Relaxed structures: GaBN2

Hydrostatic pressure was applied to GaBN2. The atoms and the lattice relaxed at each pressure.

GaBN2 (Pmm2), unstable to distortion according to a learned potential, relaxed in LDA (GPAW):
{"group": "Pmm2", "cell": {"a": 2.776, "b": 6.155, "c": 5.099}, "sites": [["B", "1b", 0, 0.5, 0.6977], ["B", "1c", 0.5, 0, 0.4603], ["Ga", "1a", 0, 0, 0.9511], ["Ga", "1d", 0.5, 0.5, 0.1984], ["N", "1a", 0, 0, 0.5881], ["N", "1b", 0, 0.5, 0.4242], ["N", "1c", 0.5, 0, 0.1821], ["N", "1d", 0.5, 0.5, 0.8315]]}

GaBN2 (Pmm2), at 1.5 GPa, relaxed in r2SCAN+rVV10 (VASP):
{"group": "Pmm2", "cell": {"a": 2.77, "b": 6.127, "c": 5.057}, "sites": [["B", "1b", 0, 0.5, 0.6919], ["B", "1c", 0.5, 0, 0.4642], ["Ga", "1a", 0, 0, 0.9573], ["Ga", "1d", 0.5, 0.5, 0.1954], ["N", "1a", 0, 0, 0.597], ["N", "1b", 0, 0.5, 0.4147], ["N", "1c", 0.5, 0, 0.1822], ["N", "1d", 0.5, 0.5, 0.8307]]}

GaBN2 (Pmm2), at 1.5 GPa, relaxed in rev-vdW-DF2 (VASP):
{"group": "Pmm2", "cell": {"a": 2.78, "b": 6.203, "c": 5.074}, "sites": [["B", "1b", 0, 0.5, 0.6937], ["B", "1c", 0.5, 0, 0.4631], ["Ga", "1a", 0, 0, 0.9561], ["Ga", "1d", 0.5, 0.5, 0.1964], ["N", "1a", 0, 0, 0.5952], ["N", "1b", 0, 0.5, 0.4162], ["N", "1c", 0.5, 0, 0.1813], ["N", "1d", 0.5, 0.5, 0.8313]]}

GaBN2 (Pmm2), at 1.5 GPa, relaxed in LDA (GPAW):
{"group": "Pmm2", "cell": {"a": 2.77, "b": 5.957, "c": 5.098}, "sites": [["B", "1b", 0, 0.5, 0.6948], ["B", "1c", 0.5, 0, 0.4631], ["Ga", "1a", 0, 0, 0.953], ["Ga", "1d", 0.5, 0.5, 0.1961], ["N", "1a", 0, 0, 0.5905], ["N", "1b", 0, 0.5, 0.4219], ["N", "1c", 0.5, 0, 0.1848], ["N", "1d", 0.5, 0.5, 0.8291]]}

GaBN2 (Pmm2), at 3 GPa, relaxed in r2SCAN+rVV10 (VASP):
{"group": "Pmm2", "cell": {"a": 2.764, "b": 5.991, "c": 5.053}, "sites": [["B", "1b", 0, 0.5, 0.6909], ["B", "1c", 0.5, 0, 0.4652], ["Ga", "1a", 0, 0, 0.9577], ["Ga", "1d", 0.5, 0.5, 0.1947], ["N", "1a", 0, 0, 0.5977], ["N", "1b", 0, 0.5, 0.414], ["N", "1c", 0.5, 0, 0.1832], ["N", "1d", 0.5, 0.5, 0.83]]}

GaBN2 (Pmm2), at 3 GPa, relaxed in rev-vdW-DF2 (VASP):
{"group": "Pmm2", "cell": {"a": 2.774, "b": 6.035, "c": 5.071}, "sites": [["B", "1b", 0, 0.5, 0.6918], ["B", "1c", 0.5, 0, 0.4651], ["Ga", "1a", 0, 0, 0.9573], ["Ga", "1d", 0.5, 0.5, 0.1948], ["N", "1a", 0, 0, 0.5968], ["N", "1b", 0, 0.5, 0.4147], ["N", "1c", 0.5, 0, 0.1832], ["N", "1d", 0.5, 0.5, 0.8297]]}

GaBN2 (Pmm2), at 3 GPa, relaxed in LDA (GPAW):
{"group": "Pmm2", "cell": {"a": 2.764, "b": 5.812, "c": 5.096}, "sites": [["B", "1b", 0, 0.5, 0.6936], ["B", "1c", 0.5, 0, 0.4643], ["Ga", "1a", 0, 0, 0.9534], ["Ga", "1d", 0.5, 0.5, 0.1953], ["N", "1a", 0, 0, 0.5914], ["N", "1b", 0, 0.5, 0.4212], ["N", "1c", 0.5, 0, 0.1859], ["N", "1d", 0.5, 0.5, 0.8282]]}

GaBN2 (Pmm2), at 4.5 GPa, relaxed in r2SCAN+rVV10 (VASP):
{"group": "Pmm2", "cell": {"a": 2.759, "b": 5.879, "c": 5.05}, "sites": [["B", "1b", 0, 0.5, 0.6898], ["B", "1c", 0.5, 0, 0.4664], ["Ga", "1a", 0, 0, 0.9582], ["Ga", "1d", 0.5, 0.5, 0.1938], ["N", "1a", 0, 0, 0.5987], ["N", "1b", 0, 0.5, 0.4131], ["N", "1c", 0.5, 0, 0.1843], ["N", "1d", 0.5, 0.5, 0.8291]]}

GaBN2 (Pmm2), at 4.5 GPa, relaxed in rev-vdW-DF2 (VASP):
{"group": "Pmm2", "cell": {"a": 2.769, "b": 5.902, "c": 5.067}, "sites": [["B", "1b", 0, 0.5, 0.6904], ["B", "1c", 0.5, 0, 0.4665], ["Ga", "1a", 0, 0, 0.9581], ["Ga", "1d", 0.5, 0.5, 0.1937], ["N", "1a", 0, 0, 0.598], ["N", "1b", 0, 0.5, 0.4136], ["N", "1c", 0.5, 0, 0.1845], ["N", "1d", 0.5, 0.5, 0.8285]]}

GaBN2 (Pmm2), at 4.5 GPa, relaxed in LDA (GPAW):
{"group": "Pmm2", "cell": {"a": 2.759, "b": 5.697, "c": 5.094}, "sites": [["B", "1b", 0, 0.5, 0.6925], ["B", "1c", 0.5, 0, 0.4654], ["Ga", "1a", 0, 0, 0.9538], ["Ga", "1d", 0.5, 0.5, 0.1945], ["N", "1a", 0, 0, 0.5923], ["N", "1b", 0, 0.5, 0.4204], ["N", "1c", 0.5, 0, 0.187], ["N", "1d", 0.5, 0.5, 0.8274]]}
